Tetragonal PtAuAgZn from first principles

The starting structure is a calculated one from the Alexandria database (agm005193022).

How was it computed?
Our DFT code relaxed the cell in r2SCAN, with our DFT code's soft PAW datasets, plane waves to 500 eV, Gaussian smearing of 0.1 eV. A copy was also relaxed with the hybrid HSE06 (our DFT code).

Computing times, on virtual CPUs of a shared AMD EPYC server
Method | k-points | One run
r2SCAN (our DFT code) | 12×12×5 | 48 s on 1 CPU
rSCAN (GPAW) | 12×12×5 | not given
HSE06 (our DFT code) | 10×10×4 | 69 s on 2 CPUs
HSE03+SOC (our DFT code) | 10×10×4 | 2.2 min on 8 CPUs
One run is the wall time to compute the 4-atom cell from scratch, at fixed geometry with those k-points, plus any analysis of its bands, orbitals and charges, which differs between methods.

The plasma energy is the unscreened one, from the bands' slopes on the Fermi surface, which was sampled on a fine grid of its own, and not on the k-mesh. It is not the plasmon's energy, which is shifted by transitions between bands. Among metals that have been measured, Drude fits to optical data mostly come within 10% of such values for simple and noble metals. They are up to about 40% lower for transition metals and their compounds, and lower still for strongly correlated ones. The mean over directions is a root mean square. Spin-orbit coupling can matter with Au and Pt: in tests on metals with 5d elements, it lowered the plasma energy by 5% typically and 17% at most. The resistivity is only the part that phonons cause in a perfect, ordered crystal, by the Boltzmann equation with harmonic phonons and no thermal expansion. In tests, half of 74 compounds measured 1.1 to 2 times r2SCAN's value, or 1.2 to 2.1 times PBEsol's, in part from their defects. A quarter measured more, carbides often several times as much, and a few about a third less than was computed. Spin-orbit coupling is left out, and can matter with Au or Pt: in tests with Ta, W, Re, Ir and Pt, leaving it out put the resistivity 4 to 36% low. The mean over directions is the inverse of the mean conductivity, and is near a polycrystal's value. HSE06 tends to make a metal's bands too wide and its moments too large, so a GGA is often nearer to measurement.

Where are the atoms?
The crystal is tetragonal (P4mm). Its primitive cell in extended XYZ format, in Å:
4
Lattice="2.8863 0 0 0 2.8863 0 0 0 7.5884" pbc="T T T"
Zn 1.443 1.443 5.985
Ag 1.443 1.443 2.021
Pt 0 0 7.582
Au 0 0 4.13

What does the calculation predict?
Property | Method and value
Formation energy (eV/atom) | r2SCAN gives −0.274, HSE06 gives −0.306
Volume per atom (Å³) | r2SCAN gives 15.80, HSE06 gives 15.96
Resistivity from phonons at 300 K (mean over directions), in μΩ cm | r2SCAN gives 4.16
Drude plasma energy (mean over directions), in eV | r2SCAN gives 7.39

It has no band gap in r2SCAN. It has none in HSE06 or HSE03+SOC either.

What is known of its stability?
At 0 K, r2SCAN finds no imaginary vibration in a supercell of 200 atoms.